Relaxed structures: In2GeTe

In In2GeTe, one Ge atom in 8 was replaced by As, Sn or Sb. All runs used one cell of 32 atoms, in which the atoms and the lattice relaxed.

In2GeTe (I-42d), relaxed in r2SCAN+D3(BJ)-ATM:
{"group": "I-42d", "cell": {"a": 6.374, "c": 12.737}, "sites": [["Ge", "4a", 0, 0, 0], ["In", "8d", 0.2059, 0.75, 0.125], ["Te", "4b", 0, 0, 0.5]]}

In2GeTe (I-42d), relaxed in PBE0:
{"group": "I-42d", "cell": {"a": 6.389, "c": 12.81}, "sites": [["Ge", "4a", 0, 0, 0], ["In", "8d", 0.2068, 0.75, 0.125], ["Te", "4b", 0, 0, 0.5]]}

As substituting for Ge in In2GeTe (I-42d), 1 in 8, relaxed in r2SCAN:
{"group": "I-4", "cell": {"a": 9.086, "c": 25.603}, "sites": [["As", "2d", 0, 0.5, 0.75], ["Ge", "2a", 0, 0, 0], ["Ge", "2b", 0, 0, 0.5], ["Ge", "2c", 0, 0.5, 0.25], ["Ge", "8g", 0.2464, 0.248, 0.8754], ["In", "8g", 0.0191, 0.2293, 0.9382], ["In", "8g", 0.0217, 0.7267, 0.1874], ["In", "8g", 0.0226, 0.7332, 0.6865], ["In", "8g", 0.0239, 0.2266, 0.4372], ["Te", "4e", 0, 0, 0.249], ["Te", "4f", 0, 0.5, 0.0009], ["Te", "8g", 0.2492, 0.2493, 0.6254]]}

As substituting for Ge in In2GeTe (I-42d), 1 in 8, relaxed in PBEsol:
{"group": "I-4", "cell": {"a": 9.038, "c": 25.447}, "sites": [["As", "2d", 0, 0.5, 0.75], ["Ge", "2a", 0, 0, 0], ["Ge", "2b", 0, 0, 0.5], ["Ge", "2c", 0, 0.5, 0.25], ["Ge", "8g", 0.2461, 0.2474, 0.8755], ["In", "8g", 0.0177, 0.2306, 0.9383], ["In", "8g", 0.0207, 0.7279, 0.1875], ["In", "8g", 0.0222, 0.7337, 0.6864], ["In", "8g", 0.0226, 0.2273, 0.437], ["Te", "4e", 0, 0, 0.2491], ["Te", "4f", 0, 0.5, 0.0013], ["Te", "8g", 0.2493, 0.2495, 0.6255]]}

As substituting for Ge in In2GeTe (I-42d), 1 in 8, relaxed in r2SCAN+D3(BJ)-ATM:
{"group": "I-4", "cell": {"a": 9.047, "c": 25.487}, "sites": [["As", "2d", 0, 0.5, 0.75], ["Ge", "2a", 0, 0, 0], ["Ge", "2b", 0, 0, 0.5], ["Ge", "2c", 0, 0.5, 0.25], ["Ge", "8g", 0.2463, 0.248, 0.8754], ["In", "8g", 0.0189, 0.2295, 0.9382], ["In", "8g", 0.0217, 0.7268, 0.1874], ["In", "8g", 0.0225, 0.7333, 0.6865], ["In", "8g", 0.0238, 0.2266, 0.4372], ["Te", "4e", 0, 0, 0.249], ["Te", "4f", 0, 0.5, 0.001], ["Te", "8g", 0.2493, 0.7507, 0.3745]]}

As substituting for Ge in In2GeTe (I-42d), 1 in 8, relaxed in HSE06:
{"group": "I-4", "cell": {"a": 9.084, "c": 25.676}, "sites": [["As", "2d", 0, 0.5, 0.75], ["Ge", "2a", 0, 0, 0], ["Ge", "2b", 0, 0, 0.5], ["Ge", "2c", 0, 0.5, 0.25], ["Ge", "8g", 0.2468, 0.2479, 0.8753], ["In", "8g", 0.0189, 0.2298, 0.9382], ["In", "8g", 0.0212, 0.7275, 0.1875], ["In", "8g", 0.0217, 0.7333, 0.6864], ["In", "8g", 0.023, 0.2273, 0.4372], ["Te", "4e", 0, 0, 0.2493], ["Te", "4f", 0, 0.5, 0.0008], ["Te", "8g", 0.2496, 0.7503, 0.3745]]}

Sn substituting for Ge in In2GeTe (I-42d), 1 in 8, relaxed in r2SCAN:
{"group": "I-4", "cell": {"a": 9.091, "c": 25.732}, "sites": [["Ge", "2a", 0, 0, 0], ["Ge", "2b", 0, 0, 0.5], ["Ge", "2c", 0, 0.5, 0.25], ["Ge", "8g", 0.2468, 0.2523, 0.3764], ["In", "8g", 0.021, 0.739, 0.6841], ["In", "8g", 0.0213, 0.2308, 0.4392], ["In", "8g", 0.0227, 0.2265, 0.9372], ["In", "8g", 0.0234, 0.7266, 0.1875], ["Sn", "2d", 0, 0.5, 0.75], ["Te", "4e", 0, 0, 0.2497], ["Te", "4f", 0, 0.5, 0.5022], ["Te", "8g", 0.2466, 0.2521, 0.1238]]}

Sn substituting for Ge in In2GeTe (I-42d), 1 in 8, relaxed in PBEsol:
{"group": "I-4", "cell": {"a": 9.043, "c": 25.605}, "sites": [["Ge", "2a", 0, 0, 0], ["Ge", "2b", 0, 0, 0.5], ["Ge", "2c", 0, 0.5, 0.25], ["Ge", "8g", 0.2469, 0.2525, 0.3763], ["In", "8g", 0.0201, 0.7399, 0.684], ["In", "8g", 0.0204, 0.2318, 0.4392], ["In", "8g", 0.0215, 0.2275, 0.9372], ["In", "8g", 0.0221, 0.7277, 0.1875], ["Sn", "2d", 0, 0.5, 0.75], ["Te", "4e", 0, 0, 0.2496], ["Te", "4f", 0, 0.5, 0.5022], ["Te", "8g", 0.2467, 0.2521, 0.1238]]}

Sn substituting for Ge in In2GeTe (I-42d), 1 in 8, relaxed in r2SCAN+D3(BJ)-ATM:
{"group": "I-4", "cell": {"a": 9.051, "c": 25.623}, "sites": [["Ge", "2a", 0, 0, 0], ["Ge", "2b", 0, 0, 0.5], ["Ge", "2c", 0, 0.5, 0.25], ["Ge", "8g", 0.2467, 0.2524, 0.3764], ["In", "8g", 0.0209, 0.7391, 0.684], ["In", "8g", 0.0212, 0.231, 0.4392], ["In", "8g", 0.0226, 0.2265, 0.9372], ["In", "8g", 0.0233, 0.7267, 0.1875], ["Sn", "2d", 0, 0.5, 0.75], ["Te", "4e", 0, 0, 0.2496], ["Te", "4f", 0, 0.5, 0.5023], ["Te", "8g", 0.2465, 0.2521, 0.1238]]}

Sn substituting for Ge in In2GeTe (I-42d), 1 in 8, relaxed in HSE06:
{"group": "I-4", "cell": {"a": 9.085, "c": 25.791}, "sites": [["Ge", "2a", 0, 0, 0], ["Ge", "2b", 0, 0, 0.5], ["Ge", "2c", 0, 0.5, 0.25], ["Ge", "8g", 0.2469, 0.2524, 0.3763], ["In", "8g", 0.0207, 0.7392, 0.6842], ["In", "8g", 0.0207, 0.2313, 0.4391], ["In", "8g", 0.022, 0.2272, 0.9372], ["In", "8g", 0.0226, 0.7273, 0.1875], ["Sn", "2d", 0, 0.5, 0.75], ["Te", "4e", 0, 0, 0.2498], ["Te", "4f", 0, 0.5, 0.5021], ["Te", "8g", 0.2469, 0.252, 0.1239]]}

Sn substituting for Ge in In2GeTe (I-42d), 1 in 8, relaxed in PBE0:
{"group": "I-4", "cell": {"a": 9.071, "c": 25.767}, "sites": [["Ge", "2a", 0, 0, 0], ["Ge", "2b", 0, 0, 0.5], ["Ge", "2c", 0, 0.5, 0.25], ["Ge", "8g", 0.2469, 0.2524, 0.3763], ["In", "8g", 0.0207, 0.2312, 0.4391], ["In", "8g", 0.0208, 0.7391, 0.6842], ["In", "8g", 0.0221, 0.2271, 0.9372], ["In", "8g", 0.0227, 0.7272, 0.1875], ["Sn", "2d", 0, 0.5, 0.75], ["Te", "4e", 0, 0, 0.2498], ["Te", "4f", 0, 0.5, 0.5021], ["Te", "8g", 0.2469, 0.252, 0.1239]]}

Sb substituting for Ge in In2GeTe (I-42d), 1 in 8, relaxed in r2SCAN:
{"group": "I-4", "cell": {"a": 9.119, "c": 25.756}, "sites": [["Ge", "2a", 0, 0, 0], ["Ge", "2b", 0, 0, 0.5], ["Ge", "2c", 0, 0.5, 0.25], ["Ge", "8g", 0.2449, 0.7503, 0.1233], ["In", "8g", 0.0199, 0.228, 0.938], ["In", "8g", 0.0217, 0.7445, 0.6825], ["In", "8g", 0.0226, 0.2293, 0.4387], ["In", "8g", 0.0227, 0.7258, 0.1876], ["Sb", "2d", 0, 0.5, 0.75], ["Te", "4e", 0, 0, 0.2491], ["Te", "4f", 0, 0.5, 0.5008], ["Te", "8g", 0.247, 0.252, 0.1243]]}

Sb substituting for Ge in In2GeTe (I-42d), 1 in 8, relaxed in PBEsol:
{"group": "I-4", "cell": {"a": 9.071, "c": 25.604}, "sites": [["Ge", "2a", 0, 0, 0], ["Ge", "2b", 0, 0, 0.5], ["Ge", "2c", 0, 0.5, 0.25], ["Ge", "8g", 0.2443, 0.7506, 0.1231], ["In", "8g", 0.0184, 0.2292, 0.9381], ["In", "8g", 0.0213, 0.2301, 0.4386], ["In", "8g", 0.0215, 0.727, 0.1876], ["In", "8g", 0.0217, 0.745, 0.6825], ["Sb", "2d", 0, 0.5, 0.75], ["Te", "4e", 0, 0, 0.2491], ["Te", "4f", 0, 0.5, 0.5006], ["Te", "8g", 0.2472, 0.2519, 0.1244]]}

Sb substituting for Ge in In2GeTe (I-42d), 1 in 8, relaxed in r2SCAN+D3(BJ)-ATM:
{"group": "I-4", "cell": {"a": 9.079, "c": 25.647}, "sites": [["Ge", "2a", 0, 0, 0], ["Ge", "2b", 0, 0, 0.5], ["Ge", "2c", 0, 0.5, 0.25], ["Ge", "8g", 0.2449, 0.7503, 0.1233], ["In", "8g", 0.0198, 0.2281, 0.938], ["In", "8g", 0.0216, 0.7446, 0.6824], ["In", "8g", 0.0225, 0.2294, 0.4388], ["In", "8g", 0.0228, 0.7259, 0.1876], ["Sb", "2d", 0, 0.5, 0.75], ["Te", "4e", 0, 0, 0.249], ["Te", "4f", 0, 0.5, 0.5008], ["Te", "8g", 0.2468, 0.2521, 0.1243]]}

Sb substituting for Ge in In2GeTe (I-42d), 1 in 8, relaxed in HSE06:
{"group": "I-4", "cell": {"a": 9.117, "c": 25.841}, "sites": [["Ge", "2a", 0, 0, 0], ["Ge", "2b", 0, 0, 0.5], ["Ge", "2c", 0, 0.5, 0.25], ["Ge", "8g", 0.2451, 0.7503, 0.1234], ["In", "8g", 0.0195, 0.2287, 0.938], ["In", "8g", 0.0211, 0.7445, 0.6827], ["In", "8g", 0.0219, 0.2298, 0.4386], ["In", "8g", 0.0221, 0.7265, 0.1876], ["Sb", "2d", 0, 0.5, 0.75], ["Te", "4e", 0, 0, 0.2492], ["Te", "4f", 0, 0.5, 0.5007], ["Te", "8g", 0.2473, 0.2516, 0.1244]]}
